Relaxed structures: Hf2Ge

A uniaxial stress strained Hf2Ge along [001]. Positive strain is tensile. The atoms and the rest of the lattice relaxed, so that the only stress is the imposed one.

Hf2Ge (I4/mcm), +0.5% uniaxial strain along [001], relaxed in r2SCAN:
{"group": "I4/mcm", "cell": {"a": 6.589, "c": 5.321}, "sites": [["Ge", "4a", 0, 0, 0.25], ["Hf", "8h", 0.1555, 0.3445, 0.5]]}

Hf2Ge (I4/mcm), +0.5% uniaxial strain along [001], relaxed in PBEsol:
{"group": "I4/mcm", "cell": {"a": 6.538, "c": 5.288}, "sites": [["Ge", "4a", 0, 0, 0.25], ["Hf", "8h", 0.1557, 0.3443, 0.5]]}

Hf2Ge (I4/mcm), +0.5% uniaxial strain along [001], relaxed in HSE06:
{"group": "I4/mcm", "cell": {"a": 6.624, "c": 5.301}, "sites": [["Ge", "4a", 0, 0, 0.25], ["Hf", "8h", 0.1552, 0.3448, 0.5]]}

Hf2Ge (I4/mcm), +1% uniaxial strain along [001], relaxed in r2SCAN:
{"group": "I4/mcm", "cell": {"a": 6.583, "c": 5.347}, "sites": [["Ge", "4a", 0, 0, 0.25], ["Hf", "8h", 0.1556, 0.3444, 0.5]]}

Hf2Ge (I4/mcm), +1% uniaxial strain along [001], relaxed in PBEsol:
{"group": "I4/mcm", "cell": {"a": 6.531, "c": 5.314}, "sites": [["Ge", "4a", 0, 0, 0.25], ["Hf", "8h", 0.1558, 0.3442, 0.5]]}

Hf2Ge (I4/mcm), +1% uniaxial strain along [001], relaxed in HSE06:
{"group": "I4/mcm", "cell": {"a": 6.614, "c": 5.327}, "sites": [["Ge", "4a", 0, 0, 0.25], ["Hf", "8h", 0.1555, 0.3445, 0.5]]}

Hf2Ge (I4/mcm), +1.5% uniaxial strain along [001], relaxed in r2SCAN:
{"group": "I4/mcm", "cell": {"a": 6.576, "c": 5.373}, "sites": [["Ge", "4a", 0, 0, 0.25], ["Hf", "8h", 0.1558, 0.3442, 0]]}

Hf2Ge (I4/mcm), +1.5% uniaxial strain along [001], relaxed in PBEsol:
{"group": "I4/mcm", "cell": {"a": 6.524, "c": 5.341}, "sites": [["Ge", "4a", 0, 0, 0.25], ["Hf", "8h", 0.1559, 0.3441, 0]]}

Hf2Ge (I4/mcm), +1.5% uniaxial strain along [001], relaxed in HSE06:
{"group": "I4/mcm", "cell": {"a": 6.604, "c": 5.354}, "sites": [["Ge", "4a", 0, 0, 0.25], ["Hf", "8h", 0.1557, 0.3443, 0.5]]}

Hf2Ge (I4/mcm), +1.5% uniaxial strain along [001], other dimensions held, relaxed in r2SCAN:
{"group": "I4/mcm", "cell": {"a": 6.596, "c": 5.373}, "sites": [["Ge", "4a", 0, 0, 0.25], ["Hf", "8h", 0.1557, 0.3443, 0.5]]}

Hf2Ge (I4/mcm), +1.5% uniaxial strain along [001], other dimensions held, relaxed in PBEsol:
{"group": "I4/mcm", "cell": {"a": 6.545, "c": 5.341}, "sites": [["Ge", "4a", 0, 0, 0.25], ["Hf", "8h", 0.1559, 0.3441, 0.5]]}

Hf2Ge (I4/mcm), +1.5% uniaxial strain along [001], other dimensions held, relaxed in HSE06:
{"group": "I4/mcm", "cell": {"a": 6.634, "c": 5.354}, "sites": [["Ge", "4a", 0, 0, 0.25], ["Hf", "8h", 0.1556, 0.3444, 0.5]]}
